Relaxed structures: Mg3Pt12Bi

In Mg3Pt12Bi, one Pt atom in 24 (site 3 of 5) was replaced by Ni, Zn or Ag. All runs used one cell of 32 atoms, in which the atoms and the lattice relaxed.

Mg3Pt12Bi (P4/mmm), relaxed in HSE06:
{"group": "P4/mmm", "cell": {"a": 3.955, "c": 15.964}, "sites": [["Bi", "1b", 0, 0, 0.5], ["Mg", "1a", 0, 0, 0], ["Mg", "2g", 0, 0, 0.2408], ["Pt", "1c", 0.5, 0.5, 0], ["Pt", "1d", 0.5, 0.5, 0.5], ["Pt", "2h", 0.5, 0.5, 0.2428], ["Pt", "4i", 0, 0.5, 0.1209], ["Pt", "4i", 0, 0.5, 0.3636]]}

Ni substituting for Pt (site 3 of 5) in Mg3Pt12Bi (P4/mmm), 1 in 24, spin-polarized, relaxed in r2SCAN:
{"group": "I4mm", "cell": {"a": 5.611, "c": 31.809}, "sites": [["Bi", "4b", 0, 0.5, 0.2485], ["Mg", "4b", 0, 0.5, 0.0008], ["Mg", "4b", 0, 0.5, 0.1202], ["Mg", "4b", 0, 0.5, 0.3796], ["Ni", "2a", 0, 0, 0.1215], ["Pt", "2a", 0, 0, 0.0008], ["Pt", "2a", 0, 0, 0.2493], ["Pt", "2a", 0, 0, 0.3787], ["Pt", "2a", 0, 0, 0.5007], ["Pt", "2a", 0, 0, 0.6213], ["Pt", "2a", 0, 0, 0.7511], ["Pt", "2a", 0, 0, 0.879], ["Pt", "8c", 0.2469, 0.2469, 0.1795], ["Pt", "8c", 0.2472, 0.2472, 0.062], ["Pt", "8c", 0.2497, 0.2497, 0.3184], ["Pt", "8c", 0.2498, 0.2498, 0.4399]]}

Ni substituting for Pt (site 3 of 5) in Mg3Pt12Bi (P4/mmm), 1 in 24, spin-polarized, relaxed in PBEsol:
{"group": "I4mm", "cell": {"a": 5.585, "c": 31.581}, "sites": [["Bi", "4b", 0, 0.5, 0.2486], ["Mg", "4b", 0, 0.5, 0.0009], ["Mg", "4b", 0, 0.5, 0.1205], ["Mg", "4b", 0, 0.5, 0.3795], ["Ni", "2a", 0, 0, 0.1218], ["Pt", "2a", 0, 0, 0.0008], ["Pt", "2a", 0, 0, 0.2493], ["Pt", "2a", 0, 0, 0.3785], ["Pt", "2a", 0, 0, 0.501], ["Pt", "2a", 0, 0, 0.6214], ["Pt", "2a", 0, 0, 0.75], ["Pt", "2a", 0, 0, 0.8787], ["Pt", "8c", 0.2469, 0.2469, 0.0621], ["Pt", "8c", 0.247, 0.247, 0.18], ["Pt", "8c", 0.2498, 0.2498, 0.4399], ["Pt", "8c", 0.2499, 0.2499, 0.318]]}

Zn substituting for Pt (site 3 of 5) in Mg3Pt12Bi (P4/mmm), 1 in 24, relaxed in r2SCAN:
{"group": "I4mm", "cell": {"a": 5.628, "c": 31.755}, "sites": [["Bi", "4b", 0, 0.5, 0.2488], ["Mg", "4b", 0, 0.5, 0.0005], ["Mg", "4b", 0, 0.5, 0.12], ["Mg", "4b", 0, 0.5, 0.3797], ["Pt", "2a", 0, 0, 0.0008], ["Pt", "2a", 0, 0, 0.2489], ["Pt", "2a", 0, 0, 0.3787], ["Pt", "2a", 0, 0, 0.5002], ["Pt", "2a", 0, 0, 0.6212], ["Pt", "2a", 0, 0, 0.7523], ["Pt", "2a", 0, 0, 0.8791], ["Pt", "8c", 0.2479, 0.2479, 0.0615], ["Pt", "8c", 0.2484, 0.2484, 0.1799], ["Pt", "8c", 0.2494, 0.2494, 0.3186], ["Pt", "8c", 0.2499, 0.2499, 0.4397], ["Zn", "2a", 0, 0, 0.1219]]}

Zn substituting for Pt (site 3 of 5) in Mg3Pt12Bi (P4/mmm), 1 in 24, relaxed in PBEsol:
{"group": "I4mm", "cell": {"a": 5.604, "c": 31.556}, "sites": [["Bi", "4b", 0, 0.5, 0.249], ["Mg", "4b", 0, 0.5, 0.0004], ["Mg", "4b", 0, 0.5, 0.1203], ["Mg", "4b", 0, 0.5, 0.3796], ["Pt", "2a", 0, 0, 0.0007], ["Pt", "2a", 0, 0, 0.249], ["Pt", "2a", 0, 0, 0.3785], ["Pt", "2a", 0, 0, 0.5002], ["Pt", "2a", 0, 0, 0.6214], ["Pt", "2a", 0, 0, 0.7517], ["Pt", "2a", 0, 0, 0.8788], ["Pt", "8c", 0.2481, 0.2481, 0.0615], ["Pt", "8c", 0.2486, 0.2486, 0.1804], ["Pt", "8c", 0.2495, 0.2495, 0.3183], ["Pt", "8c", 0.25, 0.25, 0.9396], ["Zn", "2a", 0, 0, 0.122]]}

Ag substituting for Pt (site 3 of 5) in Mg3Pt12Bi (P4/mmm), 1 in 24, relaxed in r2SCAN:
{"group": "I4mm", "cell": {"a": 5.624, "c": 32.037}, "sites": [["Ag", "2a", 0, 0, 0.1214], ["Bi", "4b", 0, 0.5, 0.2491], ["Mg", "4b", 0, 0.5, 0.1201], ["Mg", "4b", 0, 0.5, 0.3795], ["Mg", "4b", 0, 0.5, 0.4996], ["Pt", "2a", 0, 0, 0], ["Pt", "2a", 0, 0, 0.2502], ["Pt", "2a", 0, 0, 0.3788], ["Pt", "2a", 0, 0, 0.4989], ["Pt", "2a", 0, 0, 0.6212], ["Pt", "2a", 0, 0, 0.754], ["Pt", "2a", 0, 0, 0.879], ["Pt", "8c", 0.2484, 0.2484, 0.6821], ["Pt", "8c", 0.2492, 0.2492, 0.3191], ["Pt", "8c", 0.2494, 0.2494, 0.5595], ["Pt", "8c", 0.2498, 0.2498, 0.9393]]}

Ag substituting for Pt (site 3 of 5) in Mg3Pt12Bi (P4/mmm), 1 in 24, relaxed in PBEsol:
{"group": "I4mm", "cell": {"a": 5.599, "c": 31.801}, "sites": [["Ag", "2a", 0, 0, 0.1217], ["Bi", "4b", 0, 0.5, 0.2495], ["Mg", "4b", 0, 0.5, 0.1203], ["Mg", "4b", 0, 0.5, 0.3794], ["Mg", "4b", 0, 0.5, 0.4996], ["Pt", "2a", 0, 0, 0.0001], ["Pt", "2a", 0, 0, 0.25], ["Pt", "2a", 0, 0, 0.3785], ["Pt", "2a", 0, 0, 0.499], ["Pt", "2a", 0, 0, 0.6215], ["Pt", "2a", 0, 0, 0.7529], ["Pt", "2a", 0, 0, 0.8787], ["Pt", "8c", 0.2486, 0.2486, 0.6824], ["Pt", "8c", 0.2494, 0.2494, 0.3186], ["Pt", "8c", 0.2494, 0.2494, 0.5597], ["Pt", "8c", 0.2497, 0.2497, 0.9392]]}

Ag substituting for Pt (site 3 of 5) in Mg3Pt12Bi (P4/mmm), 1 in 24, relaxed in HSE06:
{"group": "I4mm", "cell": {"a": 5.608, "c": 31.943}, "sites": [["Ag", "2a", 0, 0, 0.1217], ["Bi", "4b", 0, 0.5, 0.2492], ["Mg", "4b", 0, 0.5, 0.1202], ["Mg", "4b", 0, 0.5, 0.3793], ["Mg", "4b", 0, 0.5, 0.4995], ["Pt", "2a", 0, 0, 0.2506], ["Pt", "2a", 0, 0, 0.3786], ["Pt", "2a", 0, 0, 0.4987], ["Pt", "2a", 0, 0, 0.6214], ["Pt", "2a", 0, 0, 0.7537], ["Pt", "2a", 0, 0, 0.879], ["Pt", "2a", 0, 0, 0.9998], ["Pt", "8c", 0.2483, 0.2483, 0.6828], ["Pt", "8c", 0.2493, 0.2493, 0.5593], ["Pt", "8c", 0.2494, 0.2494, 0.3187], ["Pt", "8c", 0.25, 0.25, 0.9392]]}
